Relaxed structures: HfCuSiAs

In HfCuSiAs, every Cu atom was replaced by Ni, Ag or Au. Each began in the structure of HfCuSiAs, and the atoms and the lattice relaxed within its symmetry.

HfCuSiAs (P4/nmm), relaxed in PBEsol (GPAW):
{"group": "P4/nmm", "origin": 2, "cell": {"a": 3.622, "c": 9.503}, "sites": [["As", "2c", 0.25, 0.25, 0.1815], ["Cu", "2a", 0.25, 0.75, 0], ["Hf", "2c", 0.25, 0.25, 0.7217], ["Si", "2b", 0.25, 0.75, 0.5]]}

HfCuSiAs (P4/nmm), relaxed in LDA (VASP):
{"group": "P4/nmm", "origin": 2, "cell": {"a": 3.592, "c": 9.4}, "sites": [["As", "2c", 0.25, 0.25, 0.1804], ["Cu", "2a", 0.25, 0.75, 0], ["Hf", "2c", 0.25, 0.25, 0.7226], ["Si", "2b", 0.25, 0.75, 0.5]]}

HfCuSiAs (P4/nmm), relaxed in SOGGA (VASP):
{"group": "P4/nmm", "origin": 2, "cell": {"a": 3.609, "c": 9.402}, "sites": [["As", "2c", 0.25, 0.25, 0.1816], ["Cu", "2a", 0.25, 0.75, 0], ["Hf", "2c", 0.25, 0.25, 0.7231], ["Si", "2b", 0.25, 0.75, 0.5]]}

HfNiSiAs (P4/nmm), spin-polarized, relaxed in LDA (VASP):
{"group": "P4/nmm", "origin": 2, "cell": {"a": 3.62, "c": 8.95}, "sites": [["As", "2c", 0.25, 0.25, 0.1671], ["Hf", "2c", 0.25, 0.25, 0.7332], ["Ni", "2a", 0.25, 0.75, 0], ["Si", "2b", 0.25, 0.75, 0.5]]}

HfNiSiAs (P4/nmm), spin-polarized, relaxed in SOGGA (VASP):
{"group": "P4/nmm", "origin": 2, "cell": {"a": 3.633, "c": 8.969}, "sites": [["As", "2c", 0.25, 0.25, 0.1685], ["Hf", "2c", 0.25, 0.25, 0.7334], ["Ni", "2a", 0.25, 0.75, 0], ["Si", "2b", 0.25, 0.75, 0.5]]}

HfNiSiAs (P4/nmm), spin-polarized, relaxed in r2SCAN (VASP):
{"group": "P4/nmm", "origin": 2, "cell": {"a": 3.634, "c": 9.219}, "sites": [["As", "2c", 0.25, 0.25, 0.1675], ["Hf", "2c", 0.25, 0.25, 0.7295], ["Ni", "2a", 0.25, 0.75, 0], ["Si", "2b", 0.25, 0.75, 0.5]]}

HfAgSiAs (P4/nmm), unstable to distortion according to a learned potential, relaxed in LDA (VASP):
{"group": "P4/nmm", "origin": 2, "cell": {"a": 3.683, "c": 9.887}, "sites": [["Ag", "2a", 0.25, 0.75, 0], ["As", "2c", 0.25, 0.25, 0.2078], ["Hf", "2c", 0.25, 0.25, 0.7098], ["Si", "2b", 0.25, 0.75, 0.5]]}

HfAgSiAs (P4/nmm), unstable to distortion according to a learned potential, relaxed in SOGGA (VASP):
{"group": "P4/nmm", "origin": 2, "cell": {"a": 3.702, "c": 9.857}, "sites": [["Ag", "2a", 0.25, 0.75, 0], ["As", "2c", 0.25, 0.25, 0.2086], ["Hf", "2c", 0.25, 0.25, 0.7108], ["Si", "2b", 0.25, 0.75, 0.5]]}

HfAgSiAs (P4/nmm), unstable to distortion according to a learned potential, relaxed in r2SCAN (VASP):
{"group": "P4/nmm", "origin": 2, "cell": {"a": 3.708, "c": 10.293}, "sites": [["Ag", "2a", 0.25, 0.75, 0], ["As", "2c", 0.25, 0.25, 0.2072], ["Hf", "2c", 0.25, 0.25, 0.7039], ["Si", "2b", 0.25, 0.75, 0.5]]}

HfAuSiAs (P4/nmm), unstable to distortion according to a learned potential, relaxed in LDA (VASP):
{"group": "P4/nmm", "origin": 2, "cell": {"a": 3.717, "c": 9.852}, "sites": [["As", "2c", 0.25, 0.25, 0.2177], ["Au", "2a", 0.25, 0.75, 0], ["Hf", "2c", 0.25, 0.25, 0.7101], ["Si", "2b", 0.25, 0.75, 0.5]]}

HfAuSiAs (P4/nmm), unstable to distortion according to a learned potential, relaxed in SOGGA (VASP):
{"group": "P4/nmm", "origin": 2, "cell": {"a": 3.734, "c": 9.788}, "sites": [["As", "2c", 0.25, 0.25, 0.2177], ["Au", "2a", 0.25, 0.75, 0], ["Hf", "2c", 0.25, 0.25, 0.712], ["Si", "2b", 0.25, 0.75, 0.5]]}

HfAuSiAs (P4/nmm), unstable to distortion according to a learned potential, relaxed in r2SCAN (VASP):
{"group": "P4/nmm", "origin": 2, "cell": {"a": 3.732, "c": 10.26}, "sites": [["As", "2c", 0.25, 0.25, 0.2163], ["Au", "2a", 0.25, 0.75, 0], ["Hf", "2c", 0.25, 0.25, 0.7044], ["Si", "2b", 0.25, 0.75, 0.5]]}

HfAgSiAs (P4/nmm), held on the lattice of HfCuSiAs, relaxed in PBEsol (GPAW):
{"group": "P4/nmm", "origin": 2, "cell": {"a": 3.622, "c": 9.502}, "sites": [["Ag", "2a", 0.25, 0.75, 0], ["As", "2c", 0.25, 0.25, 0.2106], ["Hf", "2c", 0.25, 0.25, 0.7132], ["Si", "2b", 0.25, 0.75, 0.5]]}

HfAgSiAs (P4/nmm), held on the lattice of HfCuSiAs, relaxed in LDA (VASP):
{"group": "P4/nmm", "origin": 2, "cell": {"a": 3.592, "c": 9.403}, "sites": [["Ag", "2a", 0.25, 0.75, 0], ["As", "2c", 0.25, 0.25, 0.2106], ["Hf", "2c", 0.25, 0.25, 0.7136], ["Si", "2b", 0.25, 0.75, 0.5]]}

HfAgSiAs (P4/nmm), held on the lattice of HfCuSiAs, relaxed in SOGGA (VASP):
{"group": "P4/nmm", "origin": 2, "cell": {"a": 3.609, "c": 9.403}, "sites": [["Ag", "2a", 0.25, 0.75, 0], ["As", "2c", 0.25, 0.25, 0.2113], ["Hf", "2c", 0.25, 0.25, 0.7143], ["Si", "2b", 0.25, 0.75, 0.5]]}

HfAgSiAs (P4/nmm), held on the lattice of HfCuSiAs, relaxed in r2SCAN (VASP):
{"group": "P4/nmm", "origin": 2, "cell": {"a": 3.619, "c": 9.672}, "sites": [["Ag", "2a", 0.25, 0.75, 0], ["As", "2c", 0.25, 0.25, 0.2091], ["Hf", "2c", 0.25, 0.25, 0.71], ["Si", "2b", 0.25, 0.75, 0.5]]}
